Relaxed structures: V4CuTe8

Films of V4CuTe8 with (001) faces were cut to different thicknesses. Each has the bulk's composition, and bare surfaces. Indices refer to the conventional cell of the ordered crystal (F-43m). The in-plane lattice was held at the bulk's, and all atoms relaxed.

The (001) surface of V4CuTe8 (F-43m), 5.4 Å film, spin-polarized, relaxed in r2SCAN:
13
Lattice="7.768 0 0 0 7.768 0 0 0 15.905" pbc="T T F"
Te 0 1.917 6.322
Te 0 5.851 6.322
Te 3.884 1.706 6.546
Te 3.884 6.062 6.546
V 1.797 0 6.985
V 5.971 0 6.985
Cu 3.884 3.884 7.952
V 0 1.797 8.92
V 0 5.971 8.92
Te 1.706 3.884 9.359
Te 6.062 3.884 9.359
Te 1.917 0 9.583
Te 5.851 0 9.583

The (001) surface of V4CuTe8 (F-43m), 5.4 Å film, spin-polarized, relaxed in PBEsol:
13
Lattice="7.5894 0 0 0 7.5894 0 0 0 15.905" pbc="T T F"
Te 0 1.917 6.235
Te 0 5.672 6.235
Te 3.795 1.586 6.696
Te 3.795 6.003 6.696
V 1.61 0 7.111
V 5.979 0 7.111
Cu 3.795 3.795 7.952
V 0 1.61 8.794
V 0 5.979 8.794
Te 1.586 3.795 9.209
Te 6.003 3.795 9.209
Te 1.917 0 9.67
Te 5.672 0 9.67

The (001) surface of V4CuTe8 (F-43m), 10.7 Å film, spin-polarized, relaxed in r2SCAN:
26
Lattice="7.768 0 0 0 7.768 0 0 0 21.2715" pbc="T T F"
Te 3.884 1.689 6.348
Te 3.884 6.079 6.348
Te 0 1.96 6.408
Te 0 5.808 6.408
V 1.76 0 6.868
V 6.008 0 6.868
Cu 3.884 3.884 7.74
V 0 1.744 9.096
V 0 6.024 9.096
Te 1.812 3.884 9.333
Te 5.956 3.884 9.333
Te 2.001 0 9.418
Te 5.767 0 9.418
Te 3.884 1.883 11.853
Te 0 2.072 11.939
Te 0 5.696 11.939
Te 3.884 5.885 11.853
V 2.14 3.884 12.176
V 5.628 3.884 12.176
Cu 0 0 13.532
V 3.884 2.124 14.403
V 3.884 5.644 14.403
Te 2.195 0 14.923
Te 5.573 0 14.923
Te 1.924 3.884 14.864
Te 5.844 3.884 14.864

The (001) surface of V4CuTe8 (F-43m), 10.7 Å film, spin-polarized, relaxed in PBEsol:
26
Lattice="7.5894 0 0 0 7.5894 0 0 0 21.2715" pbc="T T F"
Te 3.795 1.618 6.455
Te 0 1.988 6.473
Te 0 5.602 6.473
Te 3.795 5.971 6.455
V 1.654 0 6.948
V 5.935 0 6.948
Cu 3.795 3.795 7.793
V 0 1.674 9.111
V 0 5.915 9.111
Te 1.77 3.795 9.386
Te 5.82 3.795 9.386
Te 2.009 0 9.464
Te 5.58 0 9.464
Te 3.795 1.786 11.807
Te 3.795 5.804 11.807
Te 0 2.025 11.885
Te 0 5.564 11.885
V 2.12 3.795 12.161
V 5.469 3.795 12.161
Cu 0 0 13.479
V 3.795 2.141 14.324
V 3.795 5.449 14.324
Te 2.177 0 14.817
Te 5.413 0 14.817
Te 1.807 3.795 14.799
Te 5.783 3.795 14.799

The (001) surface of V4CuTe8 (F-43m), 16.1 Å film, spin-polarized, relaxed in r2SCAN:
39
Lattice="7.768 0 0 0 7.768 0 0 0 26.638" pbc="T T F"
Te 3.884 1.687 6.298
Te 0 1.961 6.343
Te 0 5.807 6.343
Te 3.884 6.081 6.298
V 1.76 0 6.816
V 6.008 0 6.816
Cu 3.884 3.884 7.672
V 0 1.744 9.022
V 0 6.024 9.022
Te 1.82 3.884 9.27
Te 5.948 3.884 9.27
Te 2.002 0 9.371
Te 5.766 0 9.371
Te 0 2.095 11.842
Te 0 5.673 11.842
Te 3.884 1.852 11.899
Te 3.884 5.916 11.899
V 2.189 3.884 12.097
V 5.579 3.884 12.097
Cu 0 0 13.319
V 3.884 2.189 14.541
V 3.884 5.579 14.541
Te 1.852 3.884 14.739
Te 5.916 3.884 14.739
Te 2.095 0 14.796
Te 5.673 0 14.796
Te 0 2.002 17.267
Te 0 5.766 17.267
Te 3.884 1.82 17.368
Te 3.884 5.948 17.368
V 1.744 0 17.616
V 6.024 0 17.616
Cu 3.884 3.884 18.966
V 0 1.76 19.822
V 0 6.008 19.822
Te 1.961 0 20.295
Te 5.807 0 20.295
Te 1.687 3.884 20.34
Te 6.081 3.884 20.34

The (001) surface of V4CuTe8 (F-43m), 16.1 Å film, spin-polarized, relaxed in PBEsol:
39
Lattice="7.5894 0 0 0 7.5894 0 0 0 26.638" pbc="T T F"
Te 3.795 1.612 6.462
Te 0 1.985 6.468
Te 0 5.604 6.468
Te 3.795 5.977 6.462
V 1.653 0 6.96
V 5.936 0 6.96
Cu 3.795 3.795 7.778
V 0 1.675 9.102
V 0 5.914 9.102
Te 1.778 3.795 9.372
Te 5.812 3.795 9.372
Te 2.009 0 9.481
Te 5.58 0 9.481
Te 3.795 1.755 11.903
Te 0 2.058 11.855
Te 0 5.532 11.855
Te 3.795 5.834 11.903
V 2.168 3.795 12.146
V 5.421 3.795 12.146
Cu 0 0 13.319
V 3.795 2.168 14.492
V 3.795 5.421 14.492
Te 1.755 3.795 14.735
Te 5.834 3.795 14.735
Te 2.058 0 14.783
Te 5.532 0 14.783
Te 0 2.009 17.157
Te 0 5.58 17.157
Te 3.795 1.778 17.266
Te 3.795 5.812 17.266
V 1.675 0 17.536
V 5.914 0 17.536
Cu 3.795 3.795 18.86
V 0 1.653 19.678
V 0 5.936 19.678
Te 1.985 0 20.17
Te 5.604 0 20.17
Te 1.612 3.795 20.176
Te 5.977 3.795 20.176
